Computed properties of LaBiAl2O6 (P-3m1)

This crystal was derived from LaYAl2O6 (P-3m1; itself made from YAlO3 by substitution) by replacing Y by Bi.

Structure relaxed by PBE in the program VASP. Also run on that structure: the hybrid HSE06@PBE (GPAW). Relaxed separately: the machine-learned potential MACE-MPA-0.

Computing times, on virtual CPUs of a shared server
Method | k-points | One run
PBE (VASP) | 8×8×2 | not given
HSE06@PBE (GPAW) | 4×4×1 | 3.3 min on 2 CPUs
MACE-MPA-0 | n/a | under 1 s on 1 CPU
One run is the wall time to compute the 10-atom cell from scratch, at fixed geometry with those k-points, plus any analysis of its bands, orbitals and charges, which differs between methods.

A machine-learned potential finds that this structure, once disturbed, distorts and gains at least 166 meV per atom. The HSE06@PBE k-mesh misses a band edge, which was reached by a step of 0.38 eV along the PBE bands. Spin-orbit coupling is left out of the properties listed below, though the crystal holds Bi.

{"space_group": "P-3m1 (No. 164)", "abc_angstrom": [3.656, 3.656, 11.658], "angles": [90, 90, 120], "sites": [["O", "2d", 0.3333, 0.6667, 0.0959], ["O", "2d", 0.3333, 0.6667, 0.4042], ["O", "2c", 0, 0, 0.2512], ["Al", "2d", 0.3333, 0.6667, 0.2504], ["Bi", "1a", 0, 0, 0], ["La", "1b", 0, 0, 0.5]]}

La has 8 O at 2.39 to 2.90 Å; Al has 5 O at 1.79 to 2.11 Å; Bi has 8 O at 2.39 to 2.93 Å.

Property | Method and value
Band gap (eV) | PBE gives 2.25, HSE06@PBE gives 3.27
Formation energy (eV/atom) | PBE gives −2.506, MACE-MPA-0 gives −2.661
Volume per atom (Å³) | PBE gives 13.50, MACE-MPA-0 gives 13.39
Harmonic-mean electron mass (m_e) | PBE gives 0.467
Harmonic-mean hole mass (m_e) | PBE gives 2.00

In PBE the gap is indirect; the valence edge is mainly O p; the conduction edge is mainly Bi p and O p.

At 0 K, MACE-MPA-0 finds it unstable against strain.